Relaxed structures: MgBeZn2O4

Films of MgBeZn2O4 with (100) faces were cut to different thicknesses. Each has the bulk's composition, and bare surfaces. Indices refer to the conventional cell of the ordered crystal (I-42m). On the tetragonal axes of the simpler crystal in which Be and Mg aren't told apart, (100) is of the type {110}. The in-plane lattice was held at the bulk's, and all atoms relaxed.

The (100) surface of MgBeZn2O4 (I-42m), 4.4 Å film, relaxed in r2SCAN (VASP):
16
Lattice="4.3891 0 0 0 8.6142 0 0 0 17.1421" pbc="T T F"
O 1.662 1.314 6.701
O 2.727 7.3 6.701
Mg 2.195 4.307 7.217
Be 2.195 0 7.435
Zn 0.181 1.745 7.677
Zn 4.208 6.87 7.677
O 1.01 3.481 8.44
O 3.379 5.134 8.44
O 3.204 0.827 8.702
O 1.185 7.788 8.702
Zn 2.375 2.562 9.465
Zn 2.014 6.052 9.465
Be 0 4.307 9.707
Mg 0 0 9.925
O 3.856 2.993 10.441
O 0.533 5.621 10.441

The (100) surface of MgBeZn2O4 (I-42m), 4.4 Å film, relaxed in PBEsol (VASP):
16
Lattice="4.3986 0 0 0 8.5763 0 0 0 17.1421" pbc="T T F"
O 1.667 1.328 6.696
O 2.731 7.248 6.696
Mg 2.199 4.288 7.21
Be 2.199 0 7.456
Zn 0.188 1.732 7.685
Zn 4.21 6.845 7.685
O 1.006 3.476 8.458
O 3.392 5.101 8.458
O 3.206 0.812 8.684
O 1.193 7.764 8.684
Zn 2.388 2.556 9.457
Zn 2.011 6.02 9.457
Be 0 4.288 9.686
Mg 0 0 9.932
O 3.867 2.96 10.446
O 0.532 5.616 10.446

The (100) surface of MgBeZn2O4 (I-42m), 6.6 Å film, relaxed in r2SCAN (VASP):
24
Lattice="4.3891 0 0 0 8.6142 0 0 0 19.3414" pbc="T T F"
O 1.635 1.3 6.497
O 2.754 7.314 6.497
Be 2.195 0 7.204
Zn 0.16 1.733 7.416
Zn 4.229 6.881 7.416
Mg 2.195 4.307 7.619
O 3.225 0.958 8.482
O 1.164 7.656 8.482
O 0.922 3.356 8.651
O 3.467 5.258 8.651
Mg 0 0 9.671
Zn 2.195 2.124 9.671
Be 0 4.307 9.671
Zn 2.195 6.49 9.671
O 3.467 3.356 10.69
O 0.922 5.258 10.69
O 1.164 0.958 10.86
O 3.225 7.656 10.86
Mg 2.195 4.307 11.722
Zn 4.229 1.733 11.925
Zn 0.16 6.881 11.925
Be 2.195 0 12.137
O 2.754 1.3 12.844
O 1.635 7.314 12.844

The (100) surface of MgBeZn2O4 (I-42m), 6.6 Å film, relaxed in PBEsol (VASP):
24
Lattice="4.3986 0 0 0 8.5763 0 0 0 19.3414" pbc="T T F"
O 1.635 1.304 6.496
O 2.764 7.272 6.496
Be 2.199 0 7.245
Zn 0.162 1.72 7.419
Zn 4.237 6.857 7.419
Mg 2.199 4.288 7.611
O 3.219 0.946 8.471
O 1.18 7.631 8.471
O 0.92 3.335 8.656
O 3.479 5.241 8.656
Mg 0 0 9.671
Zn 2.199 2.122 9.671
Be 0 4.288 9.671
Zn 2.199 6.455 9.671
O 3.479 3.335 10.686
O 0.92 5.241 10.686
O 1.18 0.946 10.871
O 3.219 7.631 10.871
Mg 2.199 4.288 11.73
Zn 4.237 1.72 11.922
Zn 0.162 6.857 11.922
Be 2.199 0 12.096
O 2.764 1.304 12.845
O 1.635 7.272 12.845

The (100) surface of MgBeZn2O4 (I-42m), 8.8 Å film, relaxed in r2SCAN (VASP):
32
Lattice="4.3891 0 0 0 8.6142 0 0 0 21.5406" pbc="T T F"
O 1.687 1.327 6.592
O 2.702 7.288 6.592
Be 2.195 0 7.321
Zn 0.15 1.681 7.461
Zn 4.239 6.933 7.461
Mg 2.195 4.307 7.578
O 3.258 0.862 8.557
O 0.917 3.35 8.603
O 3.472 5.265 8.603
O 1.131 7.752 8.557
Zn 2.169 2.102 9.597
Be 0 4.307 9.602
Zn 2.22 6.512 9.597
Mg 0 0 9.875
O 3.437 3.305 10.557
O 0.952 5.309 10.557
O 1.242 1.002 10.983
O 3.147 7.612 10.983
Mg 2.195 4.307 11.666
Be 2.195 0 11.939
Zn 4.363 2.205 11.944
Zn 0.026 6.409 11.944
O 3.111 0.957 12.938
O 1.278 7.657 12.938
O 1.063 3.445 12.983
O 3.326 5.169 12.983
Mg 0 0 13.963
Zn 2.345 2.626 14.079
Zn 2.044 5.988 14.079
Be 0 4.307 14.22
O 3.882 2.98 14.948
O 0.507 5.634 14.948

The (100) surface of MgBeZn2O4 (I-42m), 8.8 Å film, relaxed in PBEsol (VASP):
32
Lattice="4.3986 0 0 0 8.5763 0 0 0 21.5406" pbc="T T F"
O 1.688 1.333 6.585
O 2.711 7.243 6.585
Be 2.199 0 7.342
Zn 0.162 1.666 7.474
Zn 4.237 6.911 7.474
Mg 2.199 4.288 7.56
O 3.258 0.847 8.545
O 1.141 7.729 8.545
O 0.919 3.336 8.607
O 3.48 5.241 8.607
Zn 2.175 2.094 9.587
Be 0 4.288 9.605
Zn 2.223 6.482 9.587
Mg 0 0 9.883
O 3.453 3.281 10.557
O 0.946 5.296 10.557
O 1.253 1.007 10.984
O 3.145 7.569 10.984
Mg 2.199 4.288 11.658
Be 2.199 0 11.936
Zn 4.374 2.194 11.954
Zn 0.024 6.382 11.954
O 3.118 0.953 12.933
O 1.281 7.624 12.933
O 1.058 3.441 12.996
O 3.34 5.136 12.996
Mg 0 0 13.981
Zn 2.361 2.622 14.067
Zn 2.038 5.954 14.067
Be 0 4.288 14.199
O 3.887 2.955 14.956
O 0.511 5.621 14.956

The (100) surface of MgBeZn2O4 (I-42m), 11.0 Å film, relaxed in r2SCAN (VASP):
40
Lattice="4.3891 0 0 0 8.6142 0 0 0 23.7399" pbc="T T F"
O 1.681 1.32 6.584
O 2.708 7.294 6.584
Be 2.195 0 7.312
Zn 0.15 1.688 7.452
Zn 4.239 6.926 7.452
Mg 2.195 4.307 7.598
O 3.255 0.888 8.556
O 0.902 3.348 8.61
O 3.487 5.266 8.61
O 1.134 7.726 8.556
Zn 2.184 2.139 9.603
Be 0 4.307 9.63
Zn 2.205 6.475 9.603
Mg 0 0 9.847
O 3.396 3.374 10.606
O 0.993 5.24 10.606
O 1.242 1.012 10.938
O 3.147 7.602 10.938
Be 2.195 0 11.87
Zn 0 2.233 11.87
Mg 2.195 4.307 11.87
Zn 0 6.381 11.87
O 3.147 1.012 12.802
O 1.242 7.602 12.802
O 0.993 3.374 13.134
O 3.396 5.24 13.134
Mg 0 0 13.893
Zn 2.205 2.139 14.137
Be 0 4.307 14.11
Zn 2.184 6.475 14.137
O 3.487 3.348 15.13
O 0.902 5.266 15.13
O 1.134 0.888 15.184
O 3.255 7.726 15.184
Mg 2.195 4.307 16.142
Zn 4.239 1.688 16.287
Zn 0.15 6.926 16.287
Be 2.195 0 16.428
O 2.708 1.32 17.156
O 1.681 7.294 17.156

The (100) surface of MgBeZn2O4 (I-42m), 11.0 Å film, relaxed in PBEsol (VASP):
40
Lattice="4.3986 0 0 0 8.5763 0 0 0 23.7399" pbc="T T F"
O 1.68 1.324 6.572
O 2.719 7.253 6.572
Be 2.199 0 7.332
Zn 0.16 1.674 7.459
Zn 4.239 6.903 7.459
Mg 2.199 4.288 7.579
O 3.252 0.877 8.54
O 1.147 7.699 8.54
O 0.902 3.333 8.611
O 3.496 5.243 8.611
Zn 2.19 2.136 9.594
Be 0 4.288 9.628
Zn 2.209 6.44 9.594
Mg 0 0 9.846
O 3.408 3.355 10.602
O 0.991 5.222 10.602
O 1.251 1.011 10.937
O 3.147 7.565 10.937
Be 2.199 0 11.87
Zn 0 2.221 11.87
Mg 2.199 4.288 11.87
Zn 0 6.355 11.87
O 3.147 1.011 12.803
O 1.251 7.565 12.803
O 0.991 3.355 13.138
O 3.408 5.222 13.138
Mg 0 0 13.894
Zn 2.209 2.136 14.146
Be 0 4.288 14.112
Zn 2.19 6.44 14.146
O 3.496 3.333 15.129
O 0.902 5.243 15.129
O 1.147 0.877 15.2
O 3.252 7.699 15.2
Mg 2.199 4.288 16.161
Zn 4.239 1.674 16.281
Zn 0.16 6.903 16.281
Be 2.199 0 16.408
O 2.719 1.324 17.168
O 1.68 7.253 17.168
